Crystal record: Ca4Po3S (Pm-3m)

This crystal was built from SrPo (Fm-3m) by replacing 25% of the Po by S in an ordered pattern, then replacing Sr by Ca.

r2SCAN: meta-GGA DFT (our DFT code), gave the structure
HSE06: hybrid DFT (our DFT code), at the r2SCAN geometry
PBEsol: plane-wave DFT (our DFT code), relaxed for itself

Computing times, on virtual CPUs of a shared AMD EPYC server
Method | k-points | One run
r2SCAN (our DFT code) | 4×4×4 | 26 s on 1 CPU
PBEsol (our DFT code) | 4×4×4 | 20 s on 1 CPU
MGGAC (VASP) | 4×4×4 | not given
HSE06 (our DFT code) | 2×2×2 | 66 s on 1 CPU
DD-r2SCANH (VASP) | 2×2×2 | not given
One run is the wall time to compute the 8-atom cell from scratch, at fixed geometry with those k-points, plus any analysis of its bands, orbitals and charges, which differs between methods. One run of DD-r2SCANH (VASP) leaves out the run for its permittivity.

The formation energy's elemental references include the S8 molecule. Spin-orbit coupling splits the 6p bands of Po by 2 eV or more, so the gaps, masses and densities of states of a method without it are rough.

The crystal is cubic (Pm-3m). Its primitive cell in JSON:
{"lattice_angstrom": [[0.0, -6.3642, 0.0], [-6.3642, 0.0, 0.0], [0.0, 0.0, -6.3642]], "species": ["Ca", "Ca", "Ca", "Ca", "S", "Po", "Po", "Po"], "fractional": [[0.0, 0.0, 0.0], [0.0, 0.5, 0.5], [0.5, 0.0, 0.5], [0.5, 0.5, 0.0], [0.5, 0.5, 0.5], [0.5, 0.0, 0.0], [0.0, 0.5, 0.0], [0.0, 0.0, 0.5]]}

At 0 K, r2SCAN finds it unstable, with imaginary vibration at the zone centre (down to 85i cm⁻¹).

Property | Method and value
Band gap (eV) | r2SCAN gives 1.98, HSE06 gives 2.34, PBEsol gives 1.39
Formation energy (eV/atom) | r2SCAN gives −1.734, PBEsol gives −1.479
Volume per atom (Å³) | r2SCAN gives 32.22, PBEsol gives 31.04
Bulk modulus (GPa) | PBEsol gives 40

In r2SCAN the gap is direct; the valence edge is mainly Po p; the conduction edge is mainly Ca d. PBEsol+SOC in the program VASP disagrees on the band gap, giving 0.72 eV.